Relaxed structures: La2Ag2O5

In La2Ag2O5, a fraction x of the La atoms was replaced by Pr. Every composition used one cell of 9 atoms with 2 of these sites, and the atoms and the lattice relaxed.

La2Ag2O5 (C2/m), relaxed in PBEsol (VASP):
{"group": "C2/m", "cell": {"a": 13.072, "b": 4.218, "c": 5.165, "beta": 110.53}, "sites": [["Ag", "4i", 0.1037, 0, 0.4047], ["La", "4i", 0.1187, 0.5, 0.9004], ["O", "2a", 0, 0, 0], ["O", "4i", 0.0902, 0.5, 0.3764], ["O", "4i", 0.1936, 0, 0.8235]]}
